Relaxed structures: PdNi3Si4

Biaxial strain was applied to PdNi3Si4 in the (001) plane. Positive strain is tensile. Indices refer to the conventional cell of the ordered crystal (Pm). The atoms and the rest of the lattice relaxed, so that the only stress is the imposed one.

PdNi3Si4 (Pm), relaxed in LDA (VASP):
{"group": "Pm", "cell": {"a": 5.207, "b": 3.349, "c": 5.646, "beta": 90.29}, "sites": [["Ni", "1a", 0.0062, 0, 0.8154], ["Ni", "1b", 0.4946, 0.5, 0.3053], ["Ni", "1b", 0.9871, 0.5, 0.1893], ["Pd", "1a", 0.5066, 0, 0.6857], ["Si", "1a", 0.1751, 0, 0.4034], ["Si", "1a", 0.6874, 0, 0.094], ["Si", "1b", 0.3069, 0.5, 0.9314], ["Si", "1b", 0.8361, 0.5, 0.5754]]}

PdNi3Si4 (Pm), +1% biaxial strain in the (001) plane, relaxed in LDA (VASP):
{"group": "Pm", "cell": {"a": 5.259, "b": 3.383, "c": 5.584, "beta": 90.26}, "sites": [["Ni", "1a", 0.0063, 0, 0.8159], ["Ni", "1b", 0.4952, 0.5, 0.3052], ["Ni", "1b", 0.9873, 0.5, 0.1886], ["Pd", "1a", 0.5067, 0, 0.6848], ["Si", "1a", 0.1741, 0, 0.4023], ["Si", "1a", 0.6879, 0, 0.0962], ["Si", "1b", 0.3069, 0.5, 0.9291], ["Si", "1b", 0.8356, 0.5, 0.5778]]}

PdNi3Si4 (Pm), +2% biaxial strain in the (001) plane, relaxed in LDA (VASP):
{"group": "Pm", "cell": {"a": 5.312, "b": 3.416, "c": 5.526, "beta": 90.25}, "sites": [["Ni", "1a", 0.0063, 0, 0.8165], ["Ni", "1b", 0.4961, 0.5, 0.3048], ["Ni", "1b", 0.9875, 0.5, 0.1881], ["Pd", "1a", 0.5066, 0, 0.684], ["Si", "1a", 0.1732, 0, 0.4011], ["Si", "1a", 0.6885, 0, 0.0984], ["Si", "1b", 0.3067, 0.5, 0.927], ["Si", "1b", 0.8352, 0.5, 0.5802]]}

PdNi3Si4 (Pm), +3% biaxial strain in the (001) plane, relaxed in LDA (VASP):
{"group": "Pm", "cell": {"a": 5.364, "b": 3.45, "c": 5.465, "beta": 90.24}, "sites": [["Ni", "1a", 0.0062, 0, 0.817], ["Ni", "1b", 0.4972, 0.5, 0.3044], ["Ni", "1b", 0.9879, 0.5, 0.1875], ["Pd", "1a", 0.5065, 0, 0.6831], ["Si", "1a", 0.172, 0, 0.4], ["Si", "1a", 0.6892, 0, 0.1007], ["Si", "1b", 0.3064, 0.5, 0.9246], ["Si", "1b", 0.8348, 0.5, 0.5827]]}

PdNi3Si4 (Pm), +3% biaxial strain in the (001) plane, other dimensions held, relaxed in LDA (VASP):
{"group": "Pm", "cell": {"a": 5.364, "b": 3.45, "c": 5.646, "beta": 90.29}, "sites": [["Ni", "1a", 0.0043, 0, 0.8144], ["Ni", "1b", 0.4982, 0.5, 0.3026], ["Ni", "1b", 0.99, 0.5, 0.1911], ["Pd", "1a", 0.5045, 0, 0.6861], ["Si", "1a", 0.1753, 0, 0.4033], ["Si", "1a", 0.6909, 0, 0.0963], ["Si", "1b", 0.3046, 0.5, 0.9281], ["Si", "1b", 0.8322, 0.5, 0.5782]]}
